Relaxed structures: TiRu4Si3

In TiRu4Si3, a fraction x of the Si atoms was replaced by Ge. Every composition used one cell of 8 atoms with 3 of these sites, and the atoms and the lattice relaxed.

TiRu4Si3 (Pmmm), relaxed in PBEsol (VASP):
{"group": "Pmmm", "cell": {"a": 2.96, "b": 4.148, "c": 8.288}, "sites": [["Ru", "1f", 0.5, 0.5, 0], ["Ru", "1h", 0.5, 0.5, 0.5], ["Ru", "2s", 0.5, 0, 0.2574], ["Si", "1c", 0, 0, 0.5], ["Si", "2r", 0, 0.5, 0.2485], ["Ti", "1a", 0, 0, 0]]}

TiRu4Si3 (Pmmm), relaxed in LDA (GPAW):
{"group": "Pmmm", "cell": {"a": 2.943, "b": 4.122, "c": 8.244}, "sites": [["Ru", "1f", 0.5, 0.5, 0], ["Ru", "1h", 0.5, 0.5, 0.5], ["Ru", "2s", 0.5, 0, 0.2571], ["Si", "1c", 0, 0, 0.5], ["Si", "2r", 0, 0.5, 0.2482], ["Ti", "1a", 0, 0, 0]]}

TiRu4Si3 (Pmmm), relaxed in LAK (VASP):
{"group": "Pmmm", "cell": {"a": 2.995, "b": 4.204, "c": 8.373}, "sites": [["Ru", "1f", 0.5, 0.5, 0], ["Ru", "1h", 0.5, 0.5, 0.5], ["Ru", "2s", 0.5, 0, 0.258], ["Si", "1c", 0, 0, 0.5], ["Si", "2r", 0, 0.5, 0.2494], ["Ti", "1a", 0, 0, 0]]}

TiRu4Si3 (Pmmm), relaxed in mBEEF (VASP):
{"group": "Pmmm", "cell": {"a": 2.946, "b": 4.143, "c": 8.26}, "sites": [["Ru", "1f", 0.5, 0.5, 0], ["Ru", "1h", 0.5, 0.5, 0.5], ["Ru", "2s", 0.5, 0, 0.2581], ["Si", "1c", 0, 0, 0.5], ["Si", "2r", 0, 0.5, 0.2502], ["Ti", "1a", 0, 0, 0]]}

TiRu4Si2Ge (Pmmm), relaxed in PBEsol (VASP):
{"group": "Pmmm", "cell": {"a": 2.988, "b": 4.165, "c": 8.382}, "sites": [["Ge", "1c", 0, 0, 0.5], ["Ru", "1f", 0.5, 0.5, 0], ["Ru", "1h", 0.5, 0.5, 0.5], ["Ru", "2s", 0.5, 0, 0.2511], ["Si", "2r", 0, 0.5, 0.2449], ["Ti", "1a", 0, 0, 0]]}

TiRu4Si2Ge (Pmmm), relaxed in LDA (GPAW):
{"group": "Pmmm", "cell": {"a": 2.971, "b": 4.138, "c": 8.331}, "sites": [["Ge", "1c", 0, 0, 0.5], ["Ru", "1f", 0.5, 0.5, 0], ["Ru", "1h", 0.5, 0.5, 0.5], ["Ru", "2s", 0.5, 0, 0.251], ["Si", "2r", 0, 0.5, 0.2449], ["Ti", "1a", 0, 0, 0]]}

TiRu4Si2Ge (Pmmm), relaxed in LAK (VASP):
{"group": "Pmmm", "cell": {"a": 3.029, "b": 4.225, "c": 8.488}, "sites": [["Ge", "1c", 0, 0, 0.5], ["Ru", "1f", 0.5, 0.5, 0], ["Ru", "1h", 0.5, 0.5, 0.5], ["Ru", "2s", 0.5, 0, 0.2512], ["Si", "2r", 0, 0.5, 0.2448], ["Ti", "1a", 0, 0, 0]]}

TiRu4Si2Ge (Pmmm), relaxed in mBEEF (VASP):
{"group": "Pmmm", "cell": {"a": 2.975, "b": 4.163, "c": 8.35}, "sites": [["Ge", "1c", 0, 0, 0.5], ["Ru", "1f", 0.5, 0.5, 0], ["Ru", "1h", 0.5, 0.5, 0.5], ["Ru", "2s", 0.5, 0, 0.2521], ["Si", "2r", 0, 0.5, 0.2465], ["Ti", "1a", 0, 0, 0]]}

TiRu4SiGe2 (Pmmm), relaxed in PBEsol (VASP):
{"group": "Pmmm", "cell": {"a": 3.012, "b": 4.203, "c": 8.401}, "sites": [["Ge", "2r", 0, 0.5, 0.2478], ["Ru", "1f", 0.5, 0.5, 0], ["Ru", "1h", 0.5, 0.5, 0.5], ["Ru", "2s", 0.5, 0, 0.2573], ["Si", "1c", 0, 0, 0.5], ["Ti", "1a", 0, 0, 0]]}

TiRu4Ge3 (Pmmm), relaxed in PBEsol (VASP):
{"group": "Pmmm", "cell": {"a": 3.037, "b": 4.214, "c": 8.498}, "sites": [["Ge", "1c", 0, 0, 0.5], ["Ge", "2r", 0, 0.5, 0.2448], ["Ru", "1f", 0.5, 0.5, 0], ["Ru", "1h", 0.5, 0.5, 0.5], ["Ru", "2s", 0.5, 0, 0.2512], ["Ti", "1a", 0, 0, 0]]}

TiRu4Ge3 (Pmmm), relaxed in mBEEF (VASP):
{"group": "Pmmm", "cell": {"a": 3.04, "b": 4.212, "c": 8.442}, "sites": [["Ge", "1c", 0, 0, 0.5], ["Ge", "2r", 0, 0.5, 0.2479], ["Ru", "1f", 0.5, 0.5, 0], ["Ru", "1h", 0.5, 0.5, 0.5], ["Ru", "2s", 0.5, 0, 0.2525], ["Ti", "1a", 0, 0, 0]]}
